Relaxed structures: Mg5Zn3S8

Hydrostatic pressure was applied to Mg5Zn3S8. The atoms and the lattice relaxed at each pressure.

Mg5Zn3S8 (R3m), at 2.5 GPa, relaxed in PBE (VASP):
{"group": "R3m", "cell": {"a": 3.606, "c": 72.651}, "sites": [["Mg", "3a", 0, 0, 0.0841], ["Mg", "3a", 0, 0, 0.2082], ["Mg", "3a", 0, 0, 0.5002], ["Mg", "3a", 0, 0, 0.6245], ["Mg", "3a", 0, 0, 0.7921], ["S", "3a", 0, 0, 0.1462], ["S", "3a", 0, 0, 0.2689], ["S", "3a", 0, 0, 0.3135], ["S", "3a", 0, 0, 0.4381], ["S", "3a", 0, 0, 0.5625], ["S", "3a", 0, 0, 0.6867], ["S", "3a", 0, 0, 0.7299], ["S", "3a", 0, 0, 0.8542], ["Zn", "3a", 0, 0, 0.0001], ["Zn", "3a", 0, 0, 0.3751], ["Zn", "3a", 0, 0, 0.9156]]}

Mg5Zn3S8 (R3m), at 5 GPa, relaxed in PBE (VASP):
{"group": "R3m", "cell": {"a": 3.572, "c": 72.05}, "sites": [["Mg", "3a", 0, 0, 0.0841], ["Mg", "3a", 0, 0, 0.2082], ["Mg", "3a", 0, 0, 0.5002], ["Mg", "3a", 0, 0, 0.6245], ["Mg", "3a", 0, 0, 0.7921], ["S", "3a", 0, 0, 0.1462], ["S", "3a", 0, 0, 0.2689], ["S", "3a", 0, 0, 0.3135], ["S", "3a", 0, 0, 0.4381], ["S", "3a", 0, 0, 0.5625], ["S", "3a", 0, 0, 0.6867], ["S", "3a", 0, 0, 0.7299], ["S", "3a", 0, 0, 0.8542], ["Zn", "3a", 0, 0, 0.0001], ["Zn", "3a", 0, 0, 0.3752], ["Zn", "3a", 0, 0, 0.9156]]}

Mg5Zn3S8 (R3m), at 10 GPa, relaxed in PBE (VASP):
{"group": "R3m", "cell": {"a": 3.515, "c": 71.032}, "sites": [["Mg", "3a", 0, 0, 0.2079], ["Mg", "3a", 0, 0, 0.3755], ["Mg", "3a", 0, 0, 0.4998], ["Mg", "3a", 0, 0, 0.7918], ["Mg", "3a", 0, 0, 0.9159], ["S", "3a", 0, 0, 0.1458], ["S", "3a", 0, 0, 0.27], ["S", "3a", 0, 0, 0.3133], ["S", "3a", 0, 0, 0.4376], ["S", "3a", 0, 0, 0.5618], ["S", "3a", 0, 0, 0.6865], ["S", "3a", 0, 0, 0.7311], ["S", "3a", 0, 0, 0.8538], ["Zn", "3a", 0, 0, 0.0844], ["Zn", "3a", 0, 0, 0.6248], ["Zn", "3a", 0, 0, 0.9999]]}
